Relaxed structures: TaWMoP3

The Mo and Ta atoms of TaWMoP3 were arranged in different patterns on the sites that they share. All patterns used one cell of 12 atoms with 4 of these sites, and the atoms and the lattice relaxed.

TaWMoP3 (P-6m2), P-6m2 order with 0% unlike pairs, relaxed in PBEsol:
{"group": "P-6m2", "cell": {"a": 3.233, "c": 19.354}, "sites": [["Mo", "2g", 0, 0, 0.0815], ["P", "1c", "1/3", "2/3", 0], ["P", "1d", "1/3", "2/3", 0.5], ["P", "2h", "1/3", "2/3", 0.1632], ["P", "2h", "1/3", "2/3", 0.3271], ["Ta", "2g", 0, 0, 0.4135], ["W", "2g", 0, 0, 0.2448]]}
